Trigonal GeSn10C3 from first principles

GeSn10C3 was built from GeSi10C3 (R3m; itself made from Si by substitution) by replacing Si by Sn.

rev-vdW-DF2: plane-wave DFT (VASP), gave the structure

Computing times, on virtual CPUs of a shared Intel Xeon server
Method | k-points | One run
rev-vdW-DF2 (VASP) | 8×8×8 | 3 min on 16 CPUs
r2SCAN+rVV10 (VASP) | 8×8×8 | 8 min on 16 CPUs
One run is the wall time to compute the 14-atom cell from scratch, at fixed geometry with those k-points, plus any analysis of its bands, orbitals and charges, which differs between methods.

An atom moved by 2.3 Å as the cell relaxed, so its bonds may not be those that it was built with. The cell's proportions changed by 59% as it relaxed. A machine-learned potential finds that this structure, once disturbed, distorts and gains at least 105 meV per atom. The formation energy's elemental references include diamond-cubic C. The density of states is a broadened average over interpolated bands, and can be 20% or more from the value at the Fermi level itself.

The crystal is trigonal, R3m (No. 160, hexagonal axes), with a = 3.471 Å, c = 94.333 Å. Its sites are C 3a (0, 0, 0.2718), 3a (0, 0, 0.9054), 3a (0, 0, 0.3475); Sn 3a (0, 0, 0.9471), 3a (0, 0, 0.6412), 3a (0, 0, 0.5516), 3a (0, 0, 0.2485), 3a (0, 0, 0.8216), 3a (0, 0, 0.5164), 3a (0, 0, 0.7870), 3a (0, 0, 0.3714), 3a (0, 0, 0.0690), 3a (0, 0, 0.6726); Ge 3a (0, 0, 0.0990).

In rev-vdW-DF2 it is unstable against its elements.

Property | rev-vdW-DF2
Formation energy (eV/atom) | 0.518
Volume per atom (Å³) | 23.43
Density of states within 0.4 eV of E_F (states/eV per atom) | 0.37

It has no band gap in rev-vdW-DF2. OFR2 in the program VASP has no result, as it failed a test of convergence.